Relaxed structures: GaSb3Se4Te2

Biaxial strain was applied to GaSb3Se4Te2 in the (0001) plane. Positive strain is tensile. Indices refer to the conventional cell of the ordered crystal (R3m). The atoms and the rest of the lattice relaxed, so that the only stress is the imposed one.

GaSb3Se4Te2 (R3m), relaxed in r2SCAN+rVV10 (our DFT code):
{"group": "R3m", "cell": {"a": 4.041, "c": 58.204}, "sites": [["Ga", "3a", 0, 0, 0.7978], ["Sb", "3a", 0, 0, 0.1985], ["Sb", "3a", 0, 0, 0.2984], ["Sb", "3a", 0, 0, 0.7035], ["Se", "3a", 0, 0, 0.1114], ["Se", "3a", 0, 0, 0.3964], ["Se", "3a", 0, 0, 0.6053], ["Se", "3a", 0, 0, 0.8913], ["Te", "3a", 0, 0, 0.0008], ["Te", "3a", 0, 0, 0.4965]]}

GaSb3Se4Te2 (R3m), relaxed in BEEF-vdW (VASP):
{"group": "R3m", "cell": {"a": 4.118, "c": 61.44}, "sites": [["Ga", "3a", 0, 0, 0.7987], ["Sb", "3a", 0, 0, 0.1974], ["Sb", "3a", 0, 0, 0.2998], ["Sb", "3a", 0, 0, 0.7023], ["Se", "3a", 0, 0, 0.113], ["Se", "3a", 0, 0, 0.394], ["Se", "3a", 0, 0, 0.608], ["Se", "3a", 0, 0, 0.889], ["Te", "3a", 0, 0, 0.001], ["Te", "3a", 0, 0, 0.4968]]}

GaSb3Se4Te2 (R3m), relaxed in optB88-vdW (CP2K):
{"group": "R3m", "cell": {"a": 4.15, "c": 58.003}, "sites": [["Ga", "3a", 0, 0, 0.2034], ["Sb", "3a", 0, 0, 0.2954], ["Sb", "3a", 0, 0, 0.7025], ["Sb", "3a", 0, 0, 0.8005], ["Se", "3a", 0, 0, 0.107], ["Se", "3a", 0, 0, 0.3962], ["Se", "3a", 0, 0, 0.602], ["Se", "3a", 0, 0, 0.8903], ["Te", "3a", 0, 0, 0.5035], ["Te", "3a", 0, 0, 0.999]]}

GaSb3Se4Te2 (R3m), -0.8% biaxial strain in the (0001) plane, relaxed in r2SCAN+rVV10 (our DFT code):
{"group": "R3m", "cell": {"a": 4.008, "c": 58.711}, "sites": [["Ga", "3a", 0, 0, 0.2021], ["Sb", "3a", 0, 0, 0.2966], ["Sb", "3a", 0, 0, 0.7016], ["Sb", "3a", 0, 0, 0.8015], ["Se", "3a", 0, 0, 0.1086], ["Se", "3a", 0, 0, 0.3947], ["Se", "3a", 0, 0, 0.6036], ["Se", "3a", 0, 0, 0.8885], ["Te", "3a", 0, 0, 0.5036], ["Te", "3a", 0, 0, 0.9992]]}

GaSb3Se4Te2 (R3m), -0.8% biaxial strain in the (0001) plane, relaxed in rVV10 (our DFT code):
{"group": "R3m", "cell": {"a": 4.117, "c": 58.033}, "sites": [["Ga", "3a", 0, 0, 0.7965], ["Sb", "3a", 0, 0, 0.1996], ["Sb", "3a", 0, 0, 0.2973], ["Sb", "3a", 0, 0, 0.7045], ["Se", "3a", 0, 0, 0.1094], ["Se", "3a", 0, 0, 0.3981], ["Se", "3a", 0, 0, 0.6036], ["Se", "3a", 0, 0, 0.8933], ["Te", "3a", 0, 0, 0.0009], ["Te", "3a", 0, 0, 0.4967]]}

GaSb3Se4Te2 (R3m), -0.8% biaxial strain in the (0001) plane, relaxed in BEEF-vdW (VASP):
{"group": "R3m", "cell": {"a": 4.086, "c": 62.203}, "sites": [["Ga", "3a", 0, 0, 0.7988], ["Sb", "3a", 0, 0, 0.1972], ["Sb", "3a", 0, 0, 0.3], ["Sb", "3a", 0, 0, 0.7021], ["Se", "3a", 0, 0, 0.1132], ["Se", "3a", 0, 0, 0.3937], ["Se", "3a", 0, 0, 0.6084], ["Se", "3a", 0, 0, 0.8888], ["Te", "3a", 0, 0, 0.001], ["Te", "3a", 0, 0, 0.4967]]}

GaSb3Se4Te2 (R3m), +0.8% biaxial strain in the (0001) plane, relaxed in r2SCAN+rVV10 (our DFT code):
{"group": "R3m", "cell": {"a": 4.073, "c": 57.691}, "sites": [["Ga", "3a", 0, 0, 0.7977], ["Sb", "3a", 0, 0, 0.1986], ["Sb", "3a", 0, 0, 0.2983], ["Sb", "3a", 0, 0, 0.7036], ["Se", "3a", 0, 0, 0.1113], ["Se", "3a", 0, 0, 0.3965], ["Se", "3a", 0, 0, 0.6052], ["Se", "3a", 0, 0, 0.8913], ["Te", "3a", 0, 0, 0.0008], ["Te", "3a", 0, 0, 0.4966]]}

GaSb3Se4Te2 (R3m), +0.8% biaxial strain in the (0001) plane, relaxed in rVV10 (our DFT code):
{"group": "R3m", "cell": {"a": 4.183, "c": 56.951}, "sites": [["Ga", "3a", 0, 0, 0.7962], ["Sb", "3a", 0, 0, 0.1997], ["Sb", "3a", 0, 0, 0.2971], ["Sb", "3a", 0, 0, 0.7048], ["Se", "3a", 0, 0, 0.1092], ["Se", "3a", 0, 0, 0.3984], ["Se", "3a", 0, 0, 0.6034], ["Se", "3a", 0, 0, 0.8934], ["Te", "3a", 0, 0, 0.0009], ["Te", "3a", 0, 0, 0.4969]]}

GaSb3Se4Te2 (R3m), +0.8% biaxial strain in the (0001) plane, relaxed in BEEF-vdW (VASP):
{"group": "R3m", "cell": {"a": 4.152, "c": 60.861}, "sites": [["Ga", "3a", 0, 0, 0.7985], ["Sb", "3a", 0, 0, 0.1975], ["Sb", "3a", 0, 0, 0.2997], ["Sb", "3a", 0, 0, 0.7025], ["Se", "3a", 0, 0, 0.1128], ["Se", "3a", 0, 0, 0.3942], ["Se", "3a", 0, 0, 0.6079], ["Se", "3a", 0, 0, 0.889], ["Te", "3a", 0, 0, 0.0011], ["Te", "3a", 0, 0, 0.4968]]}

GaSb3Se4Te2 (R3m), +1.6% biaxial strain in the (0001) plane, relaxed in r2SCAN+rVV10 (our DFT code):
{"group": "R3m", "cell": {"a": 4.105, "c": 57.142}, "sites": [["Ga", "3a", 0, 0, 0.2024], ["Sb", "3a", 0, 0, 0.2962], ["Sb", "3a", 0, 0, 0.7018], ["Sb", "3a", 0, 0, 0.8013], ["Se", "3a", 0, 0, 0.1087], ["Se", "3a", 0, 0, 0.3949], ["Se", "3a", 0, 0, 0.6033], ["Se", "3a", 0, 0, 0.8888], ["Te", "3a", 0, 0, 0.5034], ["Te", "3a", 0, 0, 0.9991]]}

GaSb3Se4Te2 (R3m), +1.6% biaxial strain in the (0001) plane, relaxed in rVV10 (our DFT code):
{"group": "R3m", "cell": {"a": 4.217, "c": 56.394}, "sites": [["Ga", "3a", 0, 0, 0.7961], ["Sb", "3a", 0, 0, 0.1998], ["Sb", "3a", 0, 0, 0.297], ["Sb", "3a", 0, 0, 0.705], ["Se", "3a", 0, 0, 0.109], ["Se", "3a", 0, 0, 0.3985], ["Se", "3a", 0, 0, 0.6032], ["Se", "3a", 0, 0, 0.8934], ["Te", "3a", 0, 0, 0.001], ["Te", "3a", 0, 0, 0.497]]}

GaSb3Se4Te2 (R3m), +1.6% biaxial strain in the (0001) plane, relaxed in BEEF-vdW (VASP):
{"group": "R3m", "cell": {"a": 4.185, "c": 59.529}, "sites": [["Ga", "3a", 0, 0, 0.2022], ["Sb", "3a", 0, 0, 0.2968], ["Sb", "3a", 0, 0, 0.7008], ["Sb", "3a", 0, 0, 0.8021], ["Se", "3a", 0, 0, 0.1103], ["Se", "3a", 0, 0, 0.3929], ["Se", "3a", 0, 0, 0.6048], ["Se", "3a", 0, 0, 0.8881], ["Te", "3a", 0, 0, 0.5032], ["Te", "3a", 0, 0, 0.9988]]}

GaSb3Se4Te2 (R3m), +1.6% biaxial strain in the (0001) plane, relaxed in optB88-vdW (CP2K):
{"group": "R3m", "cell": {"a": 4.215, "c": 56.834}, "sites": [["Ga", "3a", 0, 0, 0.796], ["Sb", "3a", 0, 0, 0.1996], ["Sb", "3a", 0, 0, 0.2974], ["Sb", "3a", 0, 0, 0.705], ["Se", "3a", 0, 0, 0.1092], ["Se", "3a", 0, 0, 0.3985], ["Se", "3a", 0, 0, 0.6037], ["Se", "3a", 0, 0, 0.893], ["Te", "3a", 0, 0, 0.0012], ["Te", "3a", 0, 0, 0.4965]]}

GaSb3Se4Te2 (R3m), +1.6% biaxial strain in the (0001) plane, other dimensions held, relaxed in r2SCAN+rVV10 (our DFT code):
{"group": "R3m", "cell": {"a": 4.105, "c": 58.213}, "sites": [["Ga", "3a", 0, 0, 0.2019], ["Sb", "3a", 0, 0, 0.2967], ["Sb", "3a", 0, 0, 0.7014], ["Sb", "3a", 0, 0, 0.8017], ["Se", "3a", 0, 0, 0.1095], ["Se", "3a", 0, 0, 0.394], ["Se", "3a", 0, 0, 0.6042], ["Se", "3a", 0, 0, 0.888], ["Te", "3a", 0, 0, 0.5033], ["Te", "3a", 0, 0, 0.9992]]}

GaSb3Se4Te2 (R3m), +1.6% biaxial strain in the (0001) plane, other dimensions held, relaxed in rVV10 (our DFT code):
{"group": "R3m", "cell": {"a": 4.217, "c": 57.493}, "sites": [["Ga", "3a", 0, 0, 0.7964], ["Sb", "3a", 0, 0, 0.1996], ["Sb", "3a", 0, 0, 0.2973], ["Sb", "3a", 0, 0, 0.7045], ["Se", "3a", 0, 0, 0.1097], ["Se", "3a", 0, 0, 0.3977], ["Se", "3a", 0, 0, 0.604], ["Se", "3a", 0, 0, 0.8928], ["Te", "3a", 0, 0, 0.0009], ["Te", "3a", 0, 0, 0.4971]]}

GaSb3Se4Te2 (R3m), +1.6% biaxial strain in the (0001) plane, other dimensions held, relaxed in BEEF-vdW (VASP):
{"group": "R3m", "cell": {"a": 4.185, "c": 61.453}, "sites": [["Ga", "3a", 0, 0, 0.2008], ["Sb", "3a", 0, 0, 0.2982], ["Sb", "3a", 0, 0, 0.7], ["Sb", "3a", 0, 0, 0.8028], ["Se", "3a", 0, 0, 0.1118], ["Se", "3a", 0, 0, 0.3913], ["Se", "3a", 0, 0, 0.6069], ["Se", "3a", 0, 0, 0.8862], ["Te", "3a", 0, 0, 0.5029], ["Te", "3a", 0, 0, 0.9991]]}
